Relaxed structures: Ta4Nb5

In Ta4Nb5, every Nb atom was replaced by Ti or V. Each began in the structure of Ta4Nb5, and the atoms and the lattice relaxed within its symmetry.

Ta4Nb5 (I4/mmm), relaxed in PBEsol (our DFT code):
{"group": "I4/mmm", "cell": {"a": 9.831, "c": 3.272}, "sites": [["Nb", "2a", 0, 0, 0], ["Nb", "8i", 0, 0.3345, 0], ["Ta", "8h", 0.1658, 0.1658, 0.5]]}

Ta4Nb5 (I4/mmm), relaxed in SG4 (VASP):
{"group": "I4/mmm", "cell": {"a": 9.84, "c": 3.277}, "sites": [["Nb", "2a", 0, 0, 0], ["Nb", "8i", 0, 0.3346, 0], ["Ta", "8h", 0.1657, 0.1657, 0.5]]}

Ta4Nb5 (I4/mmm), relaxed in HSE06 (our DFT code):
{"group": "I4/mmm", "cell": {"a": 9.896, "c": 3.298}, "sites": [["Nb", "2a", 0, 0, 0], ["Nb", "8i", 0, 0.3353, 0], ["Ta", "8h", 0.165, 0.165, 0.5]]}

Ta4Ti5 (I4/mmm), unstable to distortion according to a learned potential, relaxed in PBEsol (our DFT code):
{"group": "I4/mmm", "cell": {"a": 9.617, "c": 3.31}, "sites": [["Ta", "8h", 0.1685, 0.1685, 0.5], ["Ti", "2a", 0, 0, 0], ["Ti", "8i", 0, 0.3286, 0]]}

Ta4Ti5 (I4/mmm), unstable to distortion according to a learned potential, relaxed in SG4 (VASP):
{"group": "I4/mmm", "cell": {"a": 9.624, "c": 3.325}, "sites": [["Ta", "8h", 0.1685, 0.1685, 0.5], ["Ti", "2a", 0, 0, 0], ["Ti", "8i", 0, 0.3286, 0]]}

Ta4Ti5 (I4/mmm), unstable to distortion according to a learned potential, relaxed in HSE06 (our DFT code):
{"group": "I4/mmm", "cell": {"a": 9.54, "c": 3.497}, "sites": [["Ta", "8h", 0.1704, 0.1704, 0.5], ["Ti", "2a", 0, 0, 0], ["Ti", "8i", 0, 0.3285, 0]]}

Ta4V5 (I4/mmm), relaxed in PBEsol (our DFT code):
{"group": "I4/mmm", "cell": {"a": 9.376, "c": 3.094}, "sites": [["Ta", "8h", 0.1641, 0.1641, 0.5], ["V", "2a", 0, 0, 0], ["V", "8i", 0, 0.3465, 0]]}

Ta4V5 (I4/mmm), relaxed in SG4 (VASP):
{"group": "I4/mmm", "cell": {"a": 9.394, "c": 3.102}, "sites": [["Ta", "8h", 0.164, 0.164, 0.5], ["V", "2a", 0, 0, 0], ["V", "8i", 0, 0.3462, 0]]}

Ta4V5 (I4/mmm), relaxed in HSE06 (our DFT code):
{"group": "I4/mmm", "cell": {"a": 9.453, "c": 3.097}, "sites": [["Ta", "8h", 0.163, 0.163, 0.5], ["V", "2a", 0, 0, 0], ["V", "8i", 0, 0.3495, 0]]}

Ta4V5 (I4/mmm), held on the lattice of Ta4Nb5, relaxed in r2SCAN (our DFT code):
{"group": "I4/mmm", "cell": {"a": 9.912, "c": 3.303}, "sites": [["Ta", "8h", 0.164, 0.164, 0.5], ["V", "2a", 0, 0, 0], ["V", "8i", 0, 0.3471, 0]]}

Ta4V5 (I4/mmm), held on the lattice of Ta4Nb5, relaxed in PBEsol (our DFT code):
{"group": "I4/mmm", "cell": {"a": 9.831, "c": 3.272}, "sites": [["Ta", "8h", 0.1644, 0.1644, 0.5], ["V", "2a", 0, 0, 0], ["V", "8i", 0, 0.3469, 0]]}

Ta4V5 (I4/mmm), held on the lattice of Ta4Nb5, relaxed in SG4 (VASP):
{"group": "I4/mmm", "cell": {"a": 9.839, "c": 3.278}, "sites": [["Ta", "8h", 0.1643, 0.1643, 0.5], ["V", "2a", 0, 0, 0], ["V", "8i", 0, 0.3463, 0]]}

Ta4V5 (I4/mmm), held on the lattice of Ta4Nb5, relaxed in HSE06 (our DFT code):
{"group": "I4/mmm", "cell": {"a": 9.893, "c": 3.299}, "sites": [["Ta", "8h", 0.1623, 0.1623, 0.5], ["V", "2a", 0, 0, 0], ["V", "8i", 0, 0.3506, 0]]}
